Np2Rh2Zn (P4/mbm)

Np2Rh2Zn was derived from Np2Rh2In (P4/mbm) by replacing In by Zn.

Method
PBEsol: plane-wave DFT (our DFT code), gave the structure
HSE06: hybrid DFT (our DFT code), at the PBEsol geometry

Computing times, on virtual CPUs of a shared AMD EPYC server
Method | k-points | One run
PBEsol (our DFT code) | 5×5×10 | 1.9 min on 2 CPUs
r2SCAN (VASP) | 5×5×10 | not given
HSE06 (our DFT code) | 5×5×10 | 15 min on 16 CPUs
One run is the wall time to compute the 10-atom cell from scratch, at fixed geometry with those k-points, plus any analysis of its bands, orbitals and charges, which differs between methods.

In compounds of U, Np and Pu the orbital moment opposes the spin and is usually the larger, so a spin moment doesn't compare with a measured moment. Several 5f metals to which DFT gives moments, such as δ-Pu and UAl2, really have no magnetic order. Spin-orbit coupling is strong in a 5f shell, and a method leaves it out unless its name or settings say otherwise. PBEsol: Without a Hubbard U, the 5f levels lie too near the Fermi level, and PBEsol's volumes for magnetic 5f compounds are typically 4 to 5% below the measured ones. HSE06: A partly filled 5f shell can settle in one of several states, which need not be the lowest, nor the same in every cell. HSE06 tends to make a metal's bands too wide and its moments too large, so a GGA is often nearer to measurement. Bulk Np2Rh2Zn was computed with parallel spins. At its relaxed geometry under PBEsol, the lower of two antiparallel starts ends about 70 meV per magnetic atom higher, and no other order was tried.

Structure
data_Np2Rh2Zn
_symmetry_space_group_name_H-M 'P4/mbm'
_symmetry_Int_Tables_number 127
_cell_length_a 7.058
_cell_length_b 7.058
_cell_length_c 3.751
_cell_angle_alpha 90
_cell_angle_beta 90
_cell_angle_gamma 90
loop_
_atom_site_label
_atom_site_fract_x
_atom_site_fract_y
_atom_site_fract_z
Rh1 0.1532 0.3468 0
Zn1 0 0 0
Np1 0.3458 0.1542 0.5

Properties
Property | PBEsol | HSE06
Formation energy (eV/atom) | −0.027 | n/a
Spin moment per atom (μB) | 1.39 | 1.58
Volume per atom (Å³) | 18.68 | n/a
Bulk modulus (GPa) | 130 | n/a

It has no band gap in PBEsol, and the states at the Fermi level are mainly Np f. It has none in HSE06 either. r2SCAN in the program VASP disagrees on the formation energy, giving −0.508 eV/atom. OptPBE-vdW in the program VASP disagrees on the formation energy, giving −0.293 eV/atom. rVV10 in our DFT code has no result, as its electronic state failed the program's own checks.

Stability
At 0 K, PBEsol finds no imaginary vibration at the zone centre.